Relaxed structures from a DFT study of In on Ga's site in GaN (P63mc); neutral

They can include metastable forms, forms that only their symmetry keeps from distorting, and reference structures, such as a clean host or a free molecule. Many lattices were held, and may come from another functional.

A supercell with the defect (35 Ga, 1 In and 36 N atoms), relaxed in r2SCAN:
72
Lattice="9.567 0 0 4.7835 8.2853 0 0 0 10.3854" pbc="T T T"
Ga 3.217 1.838 -0.001
Ga 6.355 1.838 -0.001
In 9.57 1.843 0.002
Ga 7.967 4.629 -0.001
Ga 11.172 4.63 -0.001
Ga 6.398 7.347 -0.001
Ga 12.741 7.348 -0.001
N 3.184 1.837 1.958
N 6.378 1.837 1.958
N 4.781 4.601 1.952
N 7.972 4.599 1.958
N 11.156 4.599 1.958
N 6.375 7.365 1.958
N 9.564 7.362 1.951
N 12.753 7.365 1.958
N 9.564 1.839 2.117
Ga 1.608 0.909 2.639
Ga 4.781 0.917 2.594
Ga 7.954 0.909 2.639
Ga 3.187 3.68 2.593
Ga 6.375 3.68 2.593
Ga 9.564 3.699 2.639
Ga 4.781 6.442 2.593
Ga 7.971 6.443 2.594
Ga 11.157 6.443 2.594
N 4.786 0.921 4.547
N 3.194 3.686 4.547
N 6.379 3.686 4.547
N 4.786 6.444 4.547
N 7.977 6.448 4.547
N 11.162 6.447 4.547
N 1.606 0.918 4.585
N 7.966 0.918 4.585
N 9.57 3.695 4.585
Ga 3.201 1.848 5.193
Ga 6.371 1.848 5.193
Ga 9.57 1.844 5.201
Ga 4.786 4.605 5.192
Ga 7.966 4.611 5.193
Ga 11.173 4.611 5.193
Ga 6.381 7.357 5.193
Ga 9.569 7.367 5.192
Ga 12.758 7.357 5.193
N 3.198 1.846 7.14
N 6.364 1.846 7.14
N 4.781 4.6 7.149
N 7.958 4.606 7.14
N 11.171 4.606 7.14
N 6.374 7.349 7.14
N 12.754 7.349 7.14
N 9.564 7.362 7.148
N 9.564 1.839 7.169
Ga 1.614 0.905 7.758
Ga 4.781 0.919 7.789
Ga 7.947 0.905 7.758
Ga 3.187 3.681 7.79
Ga 6.374 3.681 7.79
Ga 9.564 3.706 7.758
Ga 4.781 6.44 7.789
Ga 7.969 6.441 7.789
Ga 11.159 6.441 7.789
N 1.718 0.853 9.691
N 4.786 0.919 9.741
N 7.854 0.853 9.691
N 3.19 3.683 9.748
N 6.383 3.683 9.748
N 9.57 3.824 9.691
N 4.786 6.448 9.748
N 7.978 6.448 9.741
N 11.161 6.448 9.741
Ga 4.786 4.605 10.383
Ga 9.57 7.367 10.379

A supercell with the defect (95 Ga, 1 In and 96 N atoms), relaxed in r2SCAN:
192
Lattice="12.756 0 0 6.378 11.047 0 0 0 15.5782" pbc="T T T"
Ga 3.226 1.835 -0.001
Ga 6.379 1.843 0.002
Ga 9.531 1.836 -0.001
Ga 4.785 4.604 -0.001
Ga 7.972 4.604 -0.001
Ga 11.148 4.638 -0.001
Ga 14.364 4.638 -0.001
Ga 6.379 7.364 -0.001
Ga 9.566 7.364 0.002
Ga 15.947 7.365 0.002
Ga 7.996 10.097 -0.001
Ga 17.517 10.098 -0.001
N 3.188 1.839 1.958
N 6.377 1.842 1.958
N 9.566 1.839 1.958
N 4.782 4.602 1.956
N 7.973 4.602 1.956
N 11.162 4.603 1.959
N 14.348 4.603 1.958
N 6.377 7.365 1.956
N 9.565 7.363 1.959
N 12.755 7.363 1.956
N 15.945 7.363 1.958
N 7.973 10.126 1.959
N 11.16 10.126 1.956
N 14.35 10.126 1.956
N 17.537 10.126 1.958
N 12.755 1.84 2.113
Ga 1.611 0.91 2.636
Ga 4.785 0.919 2.599
Ga 7.97 0.919 2.599
Ga 11.143 0.91 2.636
Ga 3.187 3.681 2.598
Ga 6.377 3.682 2.596
Ga 9.567 3.681 2.599
Ga 12.755 3.702 2.636
Ga 4.783 6.443 2.596
Ga 7.971 6.443 2.596
Ga 11.16 6.446 2.599
Ga 14.35 6.446 2.599
Ga 6.377 9.206 2.599
Ga 9.568 9.204 2.599
Ga 12.755 9.205 2.594
Ga 15.943 9.204 2.599
N 1.606 0.915 4.583
N 4.785 0.921 4.555
N 7.972 0.921 4.555
N 11.152 0.915 4.583
N 3.189 3.682 4.556
N 6.379 3.683 4.552
N 9.569 3.682 4.556
N 12.757 3.695 4.583
N 4.784 6.444 4.552
N 7.973 6.444 4.552
N 11.162 6.445 4.555
N 14.352 6.445 4.555
N 6.379 9.207 4.556
N 9.568 9.205 4.555
N 12.757 9.206 4.551
N 15.945 9.205 4.555
Ga 3.196 1.843 5.205
Ga 6.379 1.842 5.193
Ga 9.562 1.843 5.205
Ga 12.757 1.842 5.196
Ga 4.785 4.604 5.192
Ga 7.973 4.604 5.192
Ga 11.158 4.608 5.205
Ga 14.355 4.608 5.205
Ga 6.379 7.364 5.192
Ga 9.567 7.365 5.193
Ga 12.757 7.366 5.193
Ga 15.946 7.365 5.193
Ga 7.975 10.121 5.205
Ga 11.163 10.126 5.193
Ga 14.35 10.126 5.193
Ga 17.539 10.121 5.205
N 6.377 1.842 7.148
N 4.784 4.603 7.147
N 7.97 4.603 7.147
N 6.377 7.362 7.147
N 9.565 7.364 7.148
N 12.755 7.365 7.148
N 15.945 7.364 7.148
N 11.162 10.125 7.148
N 14.349 10.125 7.148
N 3.191 1.842 7.158
N 9.564 1.841 7.158
N 12.755 1.841 7.154
N 11.159 4.604 7.158
N 14.352 4.604 7.158
N 7.972 10.123 7.158
N 17.538 10.123 7.158
Ga 1.593 0.92 7.792
Ga 4.785 0.919 7.789
Ga 7.969 0.919 7.789
Ga 11.162 0.92 7.792
Ga 3.192 3.684 7.79
Ga 6.377 3.682 7.788
Ga 9.563 3.684 7.79
Ga 12.755 3.681 7.792
Ga 4.783 6.443 7.788
Ga 7.971 6.443 7.788
Ga 11.161 6.446 7.789
Ga 14.35 6.446 7.789
Ga 6.377 9.201 7.79
Ga 9.569 9.204 7.789
Ga 12.755 9.205 7.789
Ga 15.942 9.204 7.789
N 1.595 0.921 9.75
N 4.787 0.919 9.742
N 7.97 0.919 9.742
N 11.163 0.921 9.75
N 3.193 3.685 9.742
N 6.379 3.684 9.744
N 9.564 3.685 9.742
N 12.757 3.683 9.75
N 4.785 6.444 9.744
N 7.973 6.445 9.744
N 11.162 6.448 9.742
N 14.351 6.448 9.742
N 6.379 9.202 9.742
N 9.571 9.205 9.742
N 12.757 9.207 9.744
N 15.942 9.205 9.742
Ga 3.195 1.844 10.376
Ga 6.379 1.843 10.383
Ga 9.562 1.844 10.376
Ga 12.757 1.842 10.394
Ga 4.786 4.604 10.386
Ga 7.972 4.604 10.386
Ga 11.157 4.607 10.376
Ga 14.356 4.607 10.376
Ga 6.379 7.364 10.386
Ga 9.567 7.365 10.383
Ga 12.757 7.366 10.385
Ga 15.946 7.365 10.383
Ga 7.974 10.121 10.376
Ga 11.163 10.127 10.385
Ga 14.35 10.127 10.384
Ga 17.539 10.121 10.376
N 3.2 1.846 12.327
N 6.377 1.843 12.337
N 9.554 1.846 12.326
N 4.784 4.603 12.342
N 7.97 4.603 12.342
N 11.15 4.61 12.327
N 14.36 4.61 12.327
N 6.377 7.362 12.342
N 9.564 7.363 12.337
N 12.755 7.364 12.34
N 15.946 7.363 12.337
N 7.973 10.112 12.327
N 11.161 10.126 12.34
N 14.35 10.126 12.34
N 17.537 10.113 12.327
N 12.755 1.841 12.363
Ga 1.619 0.905 12.951
Ga 4.787 0.921 12.979
Ga 7.967 0.921 12.979
Ga 11.135 0.905 12.951
Ga 3.189 3.682 12.978
Ga 6.377 3.682 12.981
Ga 9.565 3.682 12.978
Ga 12.755 3.712 12.951
Ga 4.783 6.444 12.981
Ga 7.972 6.444 12.981
Ga 11.158 6.447 12.979
Ga 14.352 6.447 12.979
Ga 6.377 9.205 12.978
Ga 9.568 9.201 12.979
Ga 12.755 9.205 12.981
Ga 15.942 9.201 12.979
N 1.724 0.845 14.885
N 11.035 0.847 14.886
N 4.807 0.917 14.934
N 7.951 0.918 14.934
N 3.188 3.682 14.938
N 6.379 3.684 14.938
N 9.569 3.682 14.938
N 12.756 3.833 14.885
N 4.785 6.444 14.938
N 7.972 6.444 14.938
N 11.154 6.466 14.934
N 14.359 6.466 14.934
N 6.378 9.208 14.938
N 9.582 9.189 14.934
N 12.757 9.206 14.936
N 15.931 9.189 14.934
In 12.758 1.843 15.575
Ga 12.757 7.369 15.575
Ga 11.165 10.125 15.575
Ga 14.348 10.125 15.575

A supercell with the defect (35 Ga, 1 In and 36 N atoms), relaxed in HSE06 with r2SCAN's correction to the forces for the k-mesh:
72
Lattice="9.5511 0 0 4.7755 8.2715 0 0 0 10.3603" pbc="T T T"
In 9.553 1.84 0
N 4.773 4.593 1.948
N 9.548 7.35 1.947
N 3.179 1.834 1.954
N 6.367 1.834 1.954
N 7.959 4.592 1.954
N 11.138 4.592 1.954
N 6.365 7.353 1.954
N 12.732 7.353 1.954
N 9.548 1.836 2.108
Ga 1.605 0.908 2.63
Ga 4.773 0.915 2.588
Ga 7.942 0.908 2.631
Ga 3.182 3.674 2.586
Ga 6.365 3.674 2.586
Ga 9.549 3.692 2.63
Ga 4.773 6.431 2.586
Ga 7.958 6.432 2.587
Ga 11.139 6.432 2.588
N 4.778 0.919 4.537
N 3.188 3.68 4.537
N 6.368 3.68 4.537
N 4.778 6.433 4.537
N 7.964 6.437 4.537
N 11.144 6.437 4.537
N 1.603 0.916 4.574
N 7.953 0.916 4.574
N 9.554 3.689 4.574
Ga 3.195 1.845 5.18
Ga 6.36 1.845 5.18
Ga 9.553 1.84 5.187
Ga 4.778 4.597 5.179
Ga 7.953 4.603 5.18
Ga 11.154 4.603 5.18
Ga 6.37 7.345 5.18
Ga 12.736 7.344 5.18
Ga 9.553 7.355 5.178
N 3.192 1.843 7.123
N 6.354 1.843 7.123
N 4.773 4.593 7.133
N 7.945 4.599 7.123
N 11.152 4.599 7.123
N 6.364 7.337 7.123
N 9.548 7.35 7.131
N 12.733 7.337 7.123
N 9.548 1.836 7.153
Ga 1.612 0.904 7.739
Ga 7.934 0.904 7.739
Ga 9.549 3.7 7.739
Ga 4.773 0.917 7.77
Ga 3.182 3.675 7.77
Ga 6.364 3.675 7.77
Ga 4.773 6.43 7.77
Ga 7.956 6.431 7.77
Ga 11.141 6.431 7.77
N 1.713 0.853 9.67
N 4.778 0.918 9.719
N 7.843 0.853 9.67
N 3.184 3.677 9.725
N 6.372 3.677 9.725
N 9.554 3.815 9.67
N 4.778 6.438 9.725
N 7.965 6.437 9.719
N 11.143 6.437 9.719
Ga 3.211 1.835 10.358
Ga 6.345 1.835 10.358
Ga 4.778 4.597 10.357
Ga 7.954 4.622 10.358
Ga 11.153 4.622 10.358
Ga 6.387 7.336 10.358
Ga 12.72 7.336 10.358
Ga 9.553 7.355 10.353

A supercell with the defect (35 Ga, 1 In and 36 N atoms), relaxed in PBEsol with r2SCAN's correction to the forces for the k-mesh:
72
Lattice="9.5416 0 0 4.7708 8.2633 0 0 0 10.3637" pbc="T T T"
Ga 3.208 1.834 0
Ga 6.339 1.834 0
In 9.545 1.839 0.003
Ga 7.945 4.617 0
Ga 11.143 4.617 0
Ga 6.38 7.328 0
Ga 12.709 7.328 0
N 4.768 4.588 1.948
N 9.539 7.342 1.947
N 3.175 1.832 1.953
N 6.36 1.832 1.953
N 7.951 4.587 1.953
N 11.127 4.587 1.953
N 6.358 7.345 1.953
N 12.719 7.345 1.953
N 9.539 1.834 2.112
Ga 1.604 0.906 2.632
Ga 4.768 0.914 2.589
Ga 7.932 0.906 2.632
Ga 3.178 3.67 2.588
Ga 6.358 3.671 2.589
Ga 9.539 3.689 2.632
Ga 4.768 6.424 2.589
Ga 7.95 6.426 2.59
Ga 11.127 6.426 2.589
N 4.774 0.919 4.537
N 3.186 3.676 4.537
N 6.362 3.676 4.537
N 4.774 6.427 4.537
N 7.956 6.431 4.537
N 11.133 6.431 4.537
N 1.603 0.915 4.575
N 7.945 0.915 4.574
N 9.545 3.686 4.575
Ga 3.193 1.844 5.183
Ga 6.354 1.843 5.183
Ga 9.544 1.839 5.189
Ga 4.773 4.593 5.182
Ga 7.945 4.599 5.183
Ga 11.143 4.599 5.183
Ga 6.365 7.337 5.183
Ga 9.544 7.348 5.182
Ga 12.724 7.337 5.183
N 3.189 1.841 7.124
N 6.347 1.841 7.124
N 4.768 4.588 7.134
N 7.936 4.594 7.124
N 11.141 4.594 7.124
N 6.357 7.329 7.124
N 9.539 7.342 7.133
N 12.72 7.329 7.124
N 9.539 1.833 7.152
Ga 1.609 0.903 7.742
Ga 7.927 0.903 7.741
Ga 9.539 3.695 7.741
Ga 4.768 0.916 7.774
Ga 3.179 3.671 7.774
Ga 6.357 3.671 7.774
Ga 4.768 6.423 7.774
Ga 7.948 6.424 7.774
Ga 11.129 6.424 7.774
N 1.714 0.85 9.669
N 4.774 0.917 9.721
N 7.834 0.851 9.669
N 3.182 3.674 9.727
N 6.366 3.674 9.727
N 9.545 3.815 9.669
N 4.774 6.431 9.727
N 7.957 6.431 9.721
N 11.132 6.431 9.721
Ga 4.773 4.593 10.362
Ga 9.544 7.348 10.358
